Relaxed structures: LaAg6Al2

One point defect at a time was put into LaAg6Al2: Ag vacancy (14-fold site); La vacancy. The perfect cell has 36 atoms. Its lattice was held, and the atoms relaxed.

LaAg6Al2 (P4/mmm), relaxed in r2SCAN:
{"group": "P4/mmm", "cell": {"a": 4.56, "c": 8.537}, "sites": [["Ag", "1b", 0, 0, 0.5], ["Ag", "1d", 0.5, 0.5, 0.5], ["Ag", "4i", 0, 0.5, 0.3005], ["Al", "2h", 0.5, 0.5, 0.1507], ["La", "1a", 0, 0, 0]]}

LaAg6Al2 (P4/mmm), relaxed in PBEsol:
{"group": "P4/mmm", "cell": {"a": 4.504, "c": 8.472}, "sites": [["Ag", "1b", 0, 0, 0.5], ["Ag", "1d", 0.5, 0.5, 0.5], ["Ag", "4i", 0, 0.5, 0.3009], ["Al", "2h", 0.5, 0.5, 0.1511], ["La", "1a", 0, 0, 0]]}

A neutral Ag vacancy (14-fold site) in LaAg6Al2 (P4/mmm), 36-atom cell, relaxed in r2SCAN:
{"group": "I4/mmm", "cell": {"a": 9.121, "c": 17.075}, "sites": [["Ag", "2a", 0, 0, 0], ["Ag", "4c", 0, 0.5, 0], ["Ag", "8h", 0.2466, 0.2466, 0], ["Ag", "16n", 0, 0.2433, 0.4041], ["Ag", "16n", 0, 0.2509, 0.1005], ["Al", "4e", 0, 0, 0.1739], ["Al", "4e", 0, 0, 0.3248], ["Al", "8g", 0, 0.5, 0.174], ["La", "8f", 0.25, 0.25, 0.25]]}

A neutral Ag vacancy (14-fold site) in LaAg6Al2 (P4/mmm), 36-atom cell, relaxed in PBEsol:
{"group": "I4/mmm", "cell": {"a": 9.008, "c": 16.945}, "sites": [["Ag", "2a", 0, 0, 0], ["Ag", "4c", 0, 0.5, 0], ["Ag", "8h", 0.2459, 0.2459, 0], ["Ag", "16n", 0, 0.2429, 0.405], ["Ag", "16n", 0, 0.2508, 0.1005], ["Al", "4e", 0, 0, 0.174], ["Al", "4e", 0, 0, 0.3251], ["Al", "8g", 0, 0.5, 0.1736], ["La", "8f", 0.25, 0.25, 0.25]]}

A neutral La vacancy in LaAg6Al2 (P4/mmm), 36-atom cell, relaxed in r2SCAN:
{"group": "I4/mmm", "cell": {"a": 9.121, "c": 17.075}, "sites": [["Ag", "4d", 0, 0.5, 0.25], ["Ag", "4e", 0, 0, 0.2561], ["Ag", "8f", 0.25, 0.25, 0.25], ["Ag", "16n", 0, 0.2431, 0.1509], ["Ag", "16n", 0, 0.2551, 0.3505], ["Al", "16m", 0.2492, 0.2492, 0.0759], ["La", "2b", 0, 0, 0.5], ["La", "4c", 0, 0.5, 0]]}

A neutral La vacancy in LaAg6Al2 (P4/mmm), 36-atom cell, relaxed in PBEsol:
{"group": "I4/mmm", "cell": {"a": 9.008, "c": 16.945}, "sites": [["Ag", "4d", 0, 0.5, 0.25], ["Ag", "4e", 0, 0, 0.2565], ["Ag", "8f", 0.25, 0.25, 0.25], ["Ag", "16n", 0, 0.2434, 0.1514], ["Ag", "16n", 0, 0.2556, 0.3505], ["Al", "16m", 0.2489, 0.2489, 0.076], ["La", "2b", 0, 0, 0.5], ["La", "4c", 0, 0.5, 0]]}
